Relaxed structures: Mg5La6Ag

One point defect at a time was put into Mg5La6Ag: La vacancy (14-fold site); Ag-on-La antisite (14-fold site). The perfect cell has 36 atoms. Its lattice was held, and the atoms relaxed.

A neutral La vacancy (14-fold site) in Mg5La6Ag (Cmmm), 36-atom cell, relaxed in r2SCAN:
35
Lattice="5.5893 0 -7.8789 -2.7947 -8.3903 -7.8789 -2.7947 8.3903 -7.8789" pbc="T T T"
La 0.053 0 -18.337
Mg -0.217 -2.691 -15.95
Mg -2.63 0 -15.952
Mg -0.217 2.691 -15.95
Mg 2.845 -5.715 -15.585
Mg 2.845 5.715 -15.585
La 2.622 -2.635 -13.899
La 2.622 2.635 -13.899
La -0.103 -5.415 -13.773
La 0.122 0 -13.8
La -0.103 5.415 -13.773
La -2.811 -2.449 -13.585
La -2.811 2.449 -13.585
Ag 2.879 0 -11.892
Mg 2.726 -5.205 -11.82
Mg 2.726 5.205 -11.82
Mg 0.036 -2.733 -11.653
Mg 0.036 2.733 -11.653
Ag -2.255 0 -11.38
La -0.15 -5.706 -10.046
La -0.15 5.706 -10.046
La -2.868 -2.875 -9.833
La -2.868 2.875 -9.833
La 2.817 -2.568 -9.647
La 0.308 0 -9.567
La 2.817 2.568 -9.647
Mg -2.832 0 -8.149
Mg -0.097 -3.095 -7.816
Mg -0.097 3.095 -7.816
Mg 3.575 0 -7.242
La 0.055 0 -6.068
Ag 2.704 0 -4.161
Mg -0.231 -2.915 -4.111
Mg -0.231 2.915 -4.111
La 0.06 0 -2.169

A neutral La vacancy (14-fold site) in Mg5La6Ag (Cmmm), 36-atom cell, relaxed in PBEsol:
35
Lattice="5.5032 0 -7.7155 -2.7516 -8.2596 -7.7155 -2.7516 8.2596 -7.7155" pbc="T T T"
La 0.049 0 -17.979
Mg -0.226 -2.654 -15.636
Mg -2.605 0 -15.628
Mg -0.226 2.654 -15.636
Mg 2.809 -5.614 -15.251
Mg 2.809 5.614 -15.251
La 2.559 -2.58 -13.625
La 2.559 2.58 -13.625
La -0.115 -5.326 -13.483
La 0.13 0 -13.522
La -0.115 5.326 -13.483
La -2.767 -2.405 -13.286
La -2.767 2.405 -13.286
Ag 2.864 0 -11.661
Mg 2.664 -5.124 -11.579
Mg 2.664 5.124 -11.579
Mg 0.031 -2.663 -11.397
Mg 0.031 2.663 -11.397
Ag -2.179 0 -11.144
La -0.165 -5.613 -9.856
La -0.165 5.613 -9.856
La -2.838 -2.843 -9.65
La -2.838 2.843 -9.65
La 2.773 -2.502 -9.436
La 2.773 2.502 -9.436
La 0.358 0 -9.343
Mg -2.764 0 -8.017
Mg -0.112 -3.051 -7.659
Mg -0.112 3.051 -7.659
Mg 3.637 0 -6.971
La 0.08 0 -5.964
Ag 2.667 0 -4.052
Mg -0.248 -2.839 -4.037
Mg -0.248 2.839 -4.037
La 0.04 0 -2.114

A neutral Ag-on-La antisite (14-fold site) in Mg5La6Ag (Cmmm), 36-atom cell, relaxed in r2SCAN:
36
Lattice="5.5893 0 -7.8789 -2.7947 -8.3903 -7.8789 -2.7947 8.3903 -7.8789" pbc="T T T"
Ag 0.038 0 -21.474
La -0.024 0 -17.923
Mg -0.157 -2.801 -15.779
Mg -2.983 0 -15.766
Mg -0.157 2.801 -15.779
Mg 2.819 -5.912 -15.598
Mg 2.819 5.912 -15.598
La 2.702 -2.742 -13.852
La 2.702 2.742 -13.852
La 0.009 -5.611 -13.779
La 0.043 0 -13.77
La 0.009 5.611 -13.779
La -2.847 -2.506 -13.648
La -2.847 2.506 -13.648
Mg 2.763 -5.564 -11.904
Ag 2.812 0 -11.922
Mg 2.763 5.564 -11.904
Mg -0.047 -2.843 -11.764
Mg -0.047 2.843 -11.764
Ag -2.534 0 -11.436
La -0.083 -5.682 -9.944
La 2.813 -2.763 -9.884
La 2.813 2.763 -9.884
La -0.083 5.682 -9.944
La -2.825 -2.908 -9.726
La 0.161 0 -9.75
La -2.825 2.908 -9.726
Mg -2.811 0 -8.016
Mg 0.022 -2.993 -7.817
Mg 0.022 2.993 -7.817
Mg 3.237 0 -7.686
La 0.016 0 -5.983
Ag 2.932 0 -4.164
Mg -0.065 -2.969 -4.115
Mg -0.065 2.969 -4.115
La 0.084 0 -2.258

A neutral Ag-on-La antisite (14-fold site) in Mg5La6Ag (Cmmm), 36-atom cell, relaxed in PBEsol:
36
Lattice="5.5032 0 -7.7155 -2.7516 -8.2596 -7.7155 -2.7516 8.2596 -7.7155" pbc="T T T"
Ag 0.165 0 -20.962
Ag -2.57 0 -19.54
La -0.031 0 -17.532
Mg -0.153 -2.75 -15.462
Mg -0.153 2.75 -15.462
Mg -2.939 0 -15.42
Mg 2.774 -5.79 -15.284
Mg 2.774 5.79 -15.284
La 2.653 -2.707 -13.558
La 2.653 2.707 -13.558
La -0.012 -5.513 -13.496
La 0.03 0 -13.465
La -0.012 5.513 -13.496
La -2.798 -2.493 -13.368
La -2.798 2.493 -13.368
Mg 2.708 -5.498 -11.659
Ag 2.793 0 -11.685
Mg 2.708 5.498 -11.659
Mg -0.045 -2.796 -11.508
Mg -0.045 2.796 -11.508
Ag -2.535 0 -11.243
La -0.082 -5.609 -9.747
La 2.763 -2.709 -9.666
La 2.763 2.709 -9.666
La -0.082 5.609 -9.747
La -2.798 -2.845 -9.552
La 0.163 0 -9.554
La -2.798 2.845 -9.552
Mg -2.763 0 -7.837
Mg -0.006 -2.941 -7.673
Mg -0.006 2.941 -7.673
Mg 3.222 0 -7.49
La 0.038 0 -5.867
Mg -0.079 -2.896 -4.013
Mg -0.079 2.896 -4.013
La 0.081 0 -2.21
